Computed properties of Li2BiAsSnS6 (P3)

Li2BiAsSnS6 was modelled from K2As2SnS6 (P-3) by replacing 50% of the As by Bi in an ordered pattern, then replacing K by Tl, then replacing Tl by Li.

VASP relaxed the cell in LDA, with PBE PAW potentials (Li_sv, S, As, Sn_d, Bi_d), a 520 eV cutoff, Gaussian smearing of 0.1 eV. That geometry also served for the hybrid PBE0@PBE (GPAW) and SCAN (GPAW).

Computing times, on virtual CPUs of a shared server
Method | k-points | One run
LDA (VASP) | 6×6×5 | not given
SCAN (GPAW) | 6×6×5 | 11 min on 8 CPUs
PBE0@PBE (GPAW) | 3×3×3 | 2.3 min on 2 CPUs
One run is the wall time to compute the 11-atom cell from scratch, at fixed geometry with those k-points, plus any analysis of its bands, orbitals and charges, which differs between methods.

A machine-learned potential finds that this structure, once disturbed, distorts and gains at least 32 meV per atom. The PBE0@PBE k-mesh misses a band edge, which was reached by a step of 0.11 eV along the LDA bands. Spin-orbit coupling is left out of the properties listed below, though the crystal holds Bi. The formation energy's elemental references include the S8 molecule.

data_Li2BiAsSnS6
_symmetry_space_group_name_H-M 'P3'
_symmetry_Int_Tables_number 143
_cell_length_a 6.42
_cell_length_b 6.42
_cell_length_c 6.186
_cell_angle_alpha 90
_cell_angle_beta 90
_cell_angle_gamma 120
loop_
_atom_site_label
_atom_site_fract_x
_atom_site_fract_y
_atom_site_fract_z
S1 0.002 0.328 0.2573
S2 0.3351 0.2886 0.7564
Li1 0.3333 0.6667 0.4892
Li2 0.6667 0.3333 0.4714
Bi1 0.3333 0.6667 0.9946
As1 0.6667 0.3333 0.9763
Sn1 0 0 0.0273

Property | Method and value
Band gap (eV) | LDA gives 0.36, PBE0@PBE gives 1.69, SCAN gives 0.65
Formation energy (eV/atom) | LDA gives −0.649
Volume per atom (Å³) | LDA gives 20.07
Harmonic-mean electron mass (m_e) | LDA gives 0.389

In LDA the gap is indirect; the valence edge is mainly S p; the conduction edge is mainly Sn s and S p. The machine-learned potential SevenNet-l3i5 has no result, as it relaxes the crystal to another structure.